Relaxed structures: Ge

Biaxial strain was applied to pure Ge in the (110) plane. Positive strain is tensile. The atoms and the rest of the lattice relaxed, so that the only stress is the imposed one.

Ge (Ia-3), relaxed in PBE (CP2K):
{"group": "Ia-3", "cell": {"a": 7.09}, "sites": [["Ge", "16c", 0.1488, 0.1488, 0.1488]]}

Ge (Ia-3), -1.5% biaxial strain in the (110) plane, relaxed in r2SCAN (VASP):
{"group": "C2/c", "cell": {"a": 9.702, "b": 6.86, "c": 6.941, "beta": 134.33}, "sites": [["Ge", "8f", 0.1002, 0.3986, 0.1998], ["Ge", "8f", 0.1021, 0.1002, 0.9986]]}

Ge (Ia-3), -1.5% biaxial strain in the (110) plane, relaxed in PBEsol (GPAW):
{"group": "C2/c", "cell": {"a": 9.681, "b": 6.845, "c": 6.934, "beta": 134.25}, "sites": [["Ge", "8f", 0.1013, 0.1031, 0.2019], ["Ge", "8f", 0.1038, 0.3987, 0.9982]]}

Ge (Ia-3), -1.5% biaxial strain in the (110) plane, relaxed in PBE (CP2K):
{"group": "C2/c", "cell": {"a": 9.875, "b": 6.983, "c": 7.07, "beta": 134.28}, "sites": [["Ge", "8f", 0.1004, 0.1019, 0.2003], ["Ge", "8f", 0.1027, 0.3995, 0.9986]]}

Ge (Ia-3), +1.5% biaxial strain in the (110) plane, relaxed in r2SCAN (VASP):
{"group": "C2/c", "cell": {"a": 9.776, "b": 7.069, "c": 6.99, "beta": 134.35}, "sites": [["Ge", "8f", 0.0996, 0.1008, 0.6979], ["Ge", "8f", 0.1012, 0.3996, 0.4997]]}

Ge (Ia-3), +1.5% biaxial strain in the (110) plane, relaxed in PBEsol (GPAW):
{"group": "C2/c", "cell": {"a": 9.735, "b": 7.054, "c": 6.968, "beta": 134.29}, "sites": [["Ge", "8f", 0.1009, 0.1027, 0.7001], ["Ge", "8f", 0.103, 0.3985, 0.4995]]}

Ge (Ia-3), +1.5% biaxial strain in the (110) plane, relaxed in PBE (CP2K):
{"group": "C2/c", "cell": {"a": 9.942, "b": 7.195, "c": 7.113, "beta": 134.33}, "sites": [["Ge", "8f", 0.0999, 0.1015, 0.6986], ["Ge", "8f", 0.1019, 0.3993, 0.4997]]}

Ge (Ia-3), +3% biaxial strain in the (110) plane, relaxed in r2SCAN (VASP):
{"group": "C2/c", "cell": {"a": 9.717, "b": 7.173, "c": 7.022, "beta": 133.75}, "sites": [["Ge", "8f", 0.0988, 0.1004, 0.6953], ["Ge", "8f", 0.1016, 0.3996, 0.4997]]}

Ge (Ia-3), +3% biaxial strain in the (110) plane, relaxed in PBEsol (GPAW):
{"group": "C2/c", "cell": {"a": 9.649, "b": 7.158, "c": 6.989, "beta": 133.6}, "sites": [["Ge", "8f", 0.0999, 0.3971, 0.6965], ["Ge", "8f", 0.1038, 0.1012, 0.4993]]}

Ge (Ia-3), +3% biaxial strain in the (110) plane, relaxed in PBE (CP2K):
{"group": "C2/c", "cell": {"a": 9.864, "b": 7.302, "c": 7.138, "beta": 133.67}, "sites": [["Ge", "8f", 0.0989, 0.1016, 0.6953], ["Ge", "8f", 0.1026, 0.3995, 0.4996]]}

Ge (Ia-3), +3% biaxial strain in the (110) plane, other dimensions held, relaxed in r2SCAN (VASP):
{"group": "C2/c", "cell": {"a": 9.849, "b": 7.173, "c": 7.07, "beta": 134.15}, "sites": [["Ge", "8f", 0.149, 0.1501, 0.4998], ["Ge", "8f", 0.1527, 0.3501, 0.8039]]}

Ge (Ia-3), +3% biaxial strain in the (110) plane, other dimensions held, relaxed in PBEsol (GPAW):
{"group": "C2/c", "cell": {"a": 9.828, "b": 7.158, "c": 7.055, "beta": 134.15}, "sites": [["Ge", "8f", 0.1472, 0.1491, 0.9995], ["Ge", "8f", 0.1518, 0.3519, 0.3018]]}

Ge (Ia-3), +3% biaxial strain in the (110) plane, other dimensions held, relaxed in PBE (CP2K):
{"group": "C2/c", "cell": {"a": 10.025, "b": 7.302, "c": 7.196, "beta": 134.15}, "sites": [["Ge", "8f", 0.099, 0.1008, 0.1967], ["Ge", "8f", 0.1014, 0.3998, 0.9997]]}
